Relaxed structures: TiS2

In TiS2, one Ti atom in 16 was replaced by P or Lu. All runs used one cell of 48 atoms, in which the atoms and the lattice relaxed.

P substituting for Ti in TiS2 (Fd-3m), 1 in 16, relaxed in r2SCAN:
{"group": "R-3m", "cell": {"a": 13.869, "c": 16.943}, "sites": [["P", "3a", 0, 0, 0], ["S", "6c", 0, 0, 0.2494], ["S", "18h", 0.0001, 0.5001, 0.2468], ["S", "18h", 0.0763, 0.1526, 0.9209], ["S", "18h", 0.0851, 0.1702, 0.4171], ["S", "36i", 0.002, 0.2511, 0.2491], ["Ti", "9e", 0, 0.5, 0], ["Ti", "18g", 0, 0.2491, 0.5], ["Ti", "18h", 0.0841, 0.1682, 0.17]]}

P substituting for Ti in TiS2 (Fd-3m), 1 in 16, relaxed in PBEsol:
{"group": "R-3m", "cell": {"a": 13.58, "c": 16.652}, "sites": [["P", "3a", 0, 0, 0], ["S", "6c", 0, 0, 0.2537], ["S", "18h", 0.0011, 0.5005, 0.7508], ["S", "18h", 0.078, 0.156, 0.9198], ["S", "18h", 0.0833, 0.1666, 0.4165], ["S", "36i", 0.0021, 0.2517, 0.7493], ["Ti", "9e", 0, 0.5, 0], ["Ti", "18g", 0, 0.2499, 0.5], ["Ti", "18h", 0.0839, 0.1677, 0.171]]}

P substituting for Ti in TiS2 (Fd-3m), 1 in 16, relaxed in r2SCAN+D3(BJ):
{"group": "R-3m", "cell": {"a": 13.743, "c": 16.801}, "sites": [["P", "3a", 0, 0, 0], ["S", "6c", 0, 0, 0.2508], ["S", "18h", 0.0001, 0.5001, 0.752], ["S", "18h", 0.0769, 0.1538, 0.9212], ["S", "18h", 0.0842, 0.1684, 0.4167], ["S", "36i", 0.0003, 0.2504, 0.2495], ["Ti", "9e", 0, 0.5, 0], ["Ti", "18g", 0, 0.2489, 0.5], ["Ti", "18h", 0.0842, 0.1684, 0.1703]]}

Lu substituting for Ti in TiS2 (Fd-3m), 1 in 16, relaxed in r2SCAN:
{"group": "R-3m", "cell": {"a": 13.879, "c": 17.326}, "sites": [["Lu", "3a", 0, 0, 0], ["S", "6c", 0, 0, 0.2511], ["S", "18h", 0.0024, 0.5012, 0.7554], ["S", "18h", 0.0849, 0.1699, 0.9047], ["S", "18h", 0.0853, 0.1707, 0.4187], ["S", "36i", 0.0045, 0.2542, 0.2509], ["Ti", "9e", 0, 0.5, 0], ["Ti", "18g", 0, 0.2504, 0.5], ["Ti", "18h", 0.0826, 0.1652, 0.1704]]}

Lu substituting for Ti in TiS2 (Fd-3m), 1 in 16, relaxed in PBEsol:
{"group": "R-3m", "cell": {"a": 13.621, "c": 17.017}, "sites": [["Lu", "3a", 0, 0, 0], ["S", "6c", 0, 0, 0.2534], ["S", "18h", 0.0026, 0.5013, 0.7531], ["S", "18h", 0.0837, 0.1673, 0.4177], ["S", "18h", 0.0867, 0.1733, 0.9053], ["S", "36i", 0.0012, 0.2529, 0.2517], ["Ti", "9e", 0, 0.5, 0], ["Ti", "18g", 0, 0.2501, 0.5], ["Ti", "18h", 0.0828, 0.1657, 0.1708]]}

Lu substituting for Ti in TiS2 (Fd-3m), 1 in 16, relaxed in r2SCAN+D3(BJ):
{"group": "R-3m", "cell": {"a": 13.757, "c": 17.153}, "sites": [["Lu", "3a", 0, 0, 0], ["S", "6c", 0, 0, 0.2522], ["S", "18h", 0.0023, 0.5011, 0.754], ["S", "18h", 0.0844, 0.1688, 0.4181], ["S", "18h", 0.0859, 0.1717, 0.9054], ["S", "36i", 0.0028, 0.2534, 0.2513], ["Ti", "9e", 0, 0.5, 0], ["Ti", "18g", 0, 0.2502, 0.5], ["Ti", "18h", 0.0827, 0.1654, 0.1703]]}
